Relaxed structures: Hf3Ru2

In Hf3Ru2, one Ru atom in 12 (8-fold site) was replaced by Fe or Co. All runs used one cell of 30 atoms, in which the atoms and the lattice relaxed.

Hf3Ru2 (P-3), relaxed in PBE:
{"group": "P-3", "cell": {"a": 6.951, "c": 4.753}, "sites": [["Hf", "6g", 0.079, 0.3888, 0.75], ["Ru", "1a", 0, 0, 0], ["Ru", "1b", 0, 0, 0.5], ["Ru", "2d", "1/3", "2/3", 0.2497]]}

Hf3Ru2 (P-3), relaxed in r2SCAN:
{"group": "P-3", "cell": {"a": 6.909, "c": 4.738}, "sites": [["Hf", "6g", 0.0782, 0.6903, 0.25], ["Ru", "1a", 0, 0, 0], ["Ru", "1b", 0, 0, 0.5], ["Ru", "2d", "1/3", "2/3", 0.7509]]}

Fe substituting for Ru (8-fold site) in Hf3Ru2 (P-3), 1 in 12, relaxed in PBE:
{"group": "R-3", "cell": {"a": 12.057, "c": 14.059}, "sites": [["Fe", "3a", 0, 0, 0], ["Hf", "18f", 0.0756, 0.8439, 0.752], ["Hf", "18f", 0.0759, 0.8443, 0.4164], ["Hf", "18f", 0.0764, 0.8447, 0.0797], ["Ru", "3b", 0, 0, 0.5], ["Ru", "6c", 0, 0, 0.1578], ["Ru", "6c", 0, 0, 0.3285], ["Ru", "18f", 0.0001, 0.3338, 0.4155]]}

Fe substituting for Ru (8-fold site) in Hf3Ru2 (P-3), 1 in 12, relaxed in r2SCAN:
{"group": "R-3", "cell": {"a": 11.982, "c": 14.021}, "sites": [["Fe", "3a", 0, 0, 0], ["Hf", "18f", 0.0755, 0.8441, 0.7521], ["Hf", "18f", 0.076, 0.845, 0.4163], ["Hf", "18f", 0.0769, 0.8451, 0.0797], ["Ru", "3b", 0, 0, 0.5], ["Ru", "6c", 0, 0, 0.1571], ["Ru", "6c", 0, 0, 0.3279], ["Ru", "18f", 0.0003, 0.3341, 0.4155]]}

Co substituting for Ru (8-fold site) in Hf3Ru2 (P-3), 1 in 12, relaxed in PBE:
{"group": "R-3", "cell": {"a": 12.04, "c": 14.101}, "sites": [["Co", "3a", 0, 0, 0], ["Hf", "18f", 0.0754, 0.8442, 0.0802], ["Hf", "18f", 0.076, 0.8444, 0.7519], ["Hf", "18f", 0.0761, 0.8438, 0.4165], ["Ru", "3b", 0, 0, 0.5], ["Ru", "6c", 0, 0, 0.16], ["Ru", "6c", 0, 0, 0.3306], ["Ru", "18f", 0.0001, 0.3326, 0.082]]}

Co substituting for Ru (8-fold site) in Hf3Ru2 (P-3), 1 in 12, relaxed in r2SCAN:
{"group": "R-3", "cell": {"a": 11.975, "c": 14.033}, "sites": [["Co", "3a", 0, 0, 0], ["Hf", "18f", 0.0756, 0.8446, 0.0801], ["Hf", "18f", 0.076, 0.8447, 0.7519], ["Hf", "18f", 0.0762, 0.8442, 0.4165], ["Ru", "3b", 0, 0, 0.5], ["Ru", "6c", 0, 0, 0.1595], ["Ru", "6c", 0, 0, 0.3303], ["Ru", "18f", 0.0001, 0.6676, 0.9177]]}
